HgAu5Cu2 (I4/mmm)

HgAu5Cu2 was built from Au3Cu (Pm-3m) by replacing 16.7% of the Au by Hg in an ordered pattern.

We optimised the atoms and lattice with plane-wave r2SCAN, keeping the symmetry. For comparison we relaxed it with the hybrid HSE06, PBEsol and the machine-learned potential MACE-MPA-0.

Computing times, on virtual CPUs of a shared AMD EPYC server
Method | k-points | One run
r2SCAN | 9×9×9 | 91 s on 1 CPU
PBEsol | 9×9×9 | 1.8 min on 1 CPU
r2SCAN+SOC | 9×9×9 | 1.8 min on 2 CPUs
HSE06 | 7×7×7 | 43 s on 8 CPUs
MACE-MPA-0 | n/a | under 1 s on 1 CPU
One run is the wall time to compute the 8-atom cell from scratch, at fixed geometry with those k-points, plus any analysis of its bands, orbitals and charges, which differs between methods.

HSE06 tends to make a metal's bands too wide and its moments too large, so a GGA is often nearer to measurement. The density of states is a broadened average over interpolated bands, and can be 20% or more from the value at the Fermi level itself.

Tetragonal, I4/mmm (No. 139), with a = 5.681 Å, c = 8.201 Å
Cu 4c (0, 1/2, 0)
Hg 2b (0, 0, 1/2)
Au 2a (0, 0, 0), 8f (1/4, 1/4, 1/4)

At 0 K, r2SCAN finds no imaginary vibration at the zone centre.

Formation energy (eV/atom): r2SCAN gives 0.020, HSE06 gives −0.033, PBEsol gives 0.005, MACE-MPA-0 gives 0.032
Volume per atom (Å³): r2SCAN gives 16.54, HSE06 gives 16.71, PBEsol gives 16.09, MACE-MPA-0 gives 17.14
Bulk modulus (GPa): PBEsol gives 159, MACE-MPA-0 gives 119
Density of states within 0.4 eV of E_F (states/eV per atom): r2SCAN gives 0.28, HSE06 gives 0.25, PBEsol gives 0.30

It has no band gap in r2SCAN. It has none in HSE06 either.